Relaxed structures: Mg4SnSi3N8

One point defect at a time was put into Mg4SnSi3N8: Sn-on-Mg antisite (site 1 of 3); Mg vacancy (site 3 of 3); Mg-on-Si antisite (site 2 of 2). The perfect cell has 32 atoms. Its lattice was held, and the atoms relaxed.

Mg4SnSi3N8 (C2), relaxed in PBE (VASP):
{"group": "C2", "cell": {"a": 6.646, "b": 8.403, "c": 6.655, "beta": 90.02}, "sites": [["Mg", "2a", 0, 0.0047, 0], ["Mg", "2b", 0, 0.4922, 0.5], ["Mg", "4c", 0.2459, 0.7501, 0.7375], ["N", "4c", 0.0274, 0.6321, 0.2534], ["N", "4c", 0.0348, 0.1311, 0.7147], ["N", "4c", 0.217, 0.8831, 0.4663], ["N", "4c", 0.2499, 0.3537, 0.9711], ["Si", "2b", 0, 0.0054, 0.5], ["Si", "4c", 0.2426, 0.7505, 0.2596], ["Sn", "2a", 0, 0.4965, 0]]}

A neutral Sn-on-Mg antisite (site 1 of 3) in Mg4SnSi3N8 (C2), 32-atom cell, relaxed in PBE (VASP):
32
Lattice="6.6463 0 -0.0014 0 -8.4027 0 -3.3218 -4.2013 -6.6541" pbc="T T T"
N -1.596 -5.561 -6.513
N 1.656 -9.625 -6.436
N 0.187 -11.497 -4.961
N 3.49 -7.322 -4.956
Mg -1.619 -10.467 -4.902
Si 1.588 -10.455 -4.882
Si -1.721 -6.348 -4.933
N -0.275 -7.359 -4.813
Mg 1.658 -6.384 -4.85
N 3.086 -2.906 -4.514
N 4.762 -5.173 -3.609
N 1.4 -9.347 -3.524
Si -0.025 -8.331 -3.36
Mg 3.315 -8.508 -3.318
Mg 0.009 -4.307 -3.338
Si 3.349 -4.13 -3.296
N 1.925 -5.146 -3.131
N -1.438 -9.375 -3.046
N 0.239 -7.107 -2.141
Si 1.736 -6.253 -1.774
Mg 4.943 -6.266 -1.753
N 3.599 -3.157 -1.843
Mg 1.667 -2.182 -1.806
N 3.138 -7.296 -1.695
N -0.166 -3.12 -1.699
Si 5.045 -2.146 -1.722
N 1.668 -5.424 -0.219
N 4.921 -1.36 -0.142
Sn 0 -8.279 0
Sn 0 -4.244 0
Mg 3.323 -4.16 -0.001
Sn 3.323 -0.028 -0.001

A neutral Mg vacancy (site 3 of 3) in Mg4SnSi3N8 (C2), 32-atom cell, spin-polarized, relaxed in PBE (VASP):
{"group": "C2", "cell": {"a": 14.874, "b": 8.403, "c": 6.646, "beta": 116.52}, "sites": [["Mg", "2a", 0, 0.7456, 0], ["Mg", "4c", 0.1149, 0.4967, 0.37], ["Mg", "4c", 0.1166, 0.0052, 0.8636], ["Mg", "4c", 0.2496, 0.7538, 0.749], ["N", "4c", 0.0172, 0.6349, 0.735], ["N", "4c", 0.0183, 0.1261, 0.2164], ["N", "4c", 0.1072, 0.3824, 0.0725], ["N", "4c", 0.1076, 0.8802, 0.5706], ["N", "4c", 0.1248, 0.8825, 0.1485], ["N", "4c", 0.1255, 0.3864, 0.6528], ["N", "4c", 0.2356, 0.6024, 0.9846], ["N", "4c", 0.2371, 0.1022, 0.4878], ["Si", "2a", 0, 0.2602, 0], ["Si", "2b", 0, 0.756, 0.5], ["Si", "4c", 0.1192, 0.5016, 0.8636], ["Si", "4c", 0.1222, 0.9988, 0.3636], ["Sn", "4c", 0.2489, 0.2449, 0.7495]]}

A neutral Mg-on-Si antisite (site 2 of 2) in Mg4SnSi3N8 (C2), 32-atom cell, spin-polarized, relaxed in PBE (VASP):
32
Lattice="6.6463 0 -0.0014 0 -8.4027 0 -3.3218 -4.2013 -6.6541" pbc="T T T"
Mg -3.286 -12.552 -6.589
Sn 0.01 -4.235 -6.607
N 1.619 -9.583 -6.542
N -1.646 -5.438 -6.405
N 0.182 -11.433 -4.968
Si 1.598 -10.416 -4.982
N 3.535 -7.351 -4.986
N 3.129 -11.251 -4.939
Mg -1.609 -10.404 -4.915
Si -1.657 -6.384 -4.914
Mg 1.688 -6.395 -4.906
N -0.211 -7.422 -4.809
N 1.442 -9.366 -3.575
N -1.684 -5.366 -3.529
Mg 3.324 -8.513 -3.328
Si 0.001 -8.386 -3.327
Mg 0.001 -4.227 -3.327
Mg 3.324 -4.164 -3.328
N -1.441 -9.366 -3.08
N 1.686 -5.366 -3.126
N 0.212 -7.422 -1.846
N 3.113 -7.351 -1.67
Si 1.658 -6.384 -1.741
Mg 4.959 -6.395 -1.75
N -0.181 -3.03 -1.686
N 3.518 -2.848 -1.717
Mg 1.61 -2.001 -1.739
Si 5.05 -2.014 -1.674
N 1.647 -5.438 -0.25
Mg 3.287 -4.15 -0.065
N 5.029 -1.181 -0.115
Sn -0.008 -4.235 -0.047
